Computed properties of K2LiBiCl6 (P4/mmm)

K2LiBiCl6 was built from Cs2LiBiI6 (P4/mmm; itself made from CsPbI3 by substitution) by replacing I by Cl, then replacing Cs by K.

How was it computed?
VASP relaxed the cell in PBEsol, with PBE PAW potentials (Li_sv, Cl, K_sv, Bi_d), a 520 eV cutoff, Gaussian smearing of 0.02 eV. That geometry also served for G0W0@PBE (VASP). A copy was also relaxed with the machine-learned potential PET-OMat-S.

Computing times, on virtual CPUs of a shared server
Method | k-points | One run
PBEsol (VASP) | 5×5×3 | not given
r2SCAN (VASP) | 5×5×3 | not given
HSE06@PBE (GPAW) | 3×3×1 | 47 s on 2 CPUs
G0W0@PBE (VASP) | 2×2×1 | not given
PET-OMat-S | n/a | under 1 s on 1 CPU
One run is the wall time to compute the 10-atom cell from scratch, at fixed geometry with those k-points, plus any analysis of its bands, orbitals and charges, which differs between methods.

A machine-learned potential finds that this structure, once disturbed, distorts and gains at least 43 meV per atom. The G0W0@PBE gap is rough, as its k-mesh is coarse. Spin-orbit coupling is left out of the properties listed below, though the crystal holds Bi.

Where are the atoms?
The crystal is tetragonal, P4/mmm (No. 123), with a = 5.274 Å, c = 10.691 Å. Its sites are Li 1a (0, 0, 0); Cl 2f (0, 1/2, 0), 2g (0, 0, 0.2519), 2e (0, 1/2, 1/2); K 2h (1/2, 1/2, 0.1698); Bi 1b (0, 0, 1/2).

What is known of its stability?
At 0 K, PBEsol finds a vibration that is very soft or unstable.

What does the calculation predict?
Band gap (eV): PBEsol gives 1.50, G0W0@PBE gives 2.70
Formation energy (eV/atom): PBEsol gives −1.526, PET-OMat-S gives −1.655
Volume per atom (Å³): PBEsol gives 29.73, PET-OMat-S gives 31.65
Highest TO phonon at Γ (cm⁻¹): PBEsol gives 257, PET-OMat-S gives 245

In PBEsol the gap is direct; the valence edge is mainly Cl p and Bi s; the conduction edge is mainly Bi p.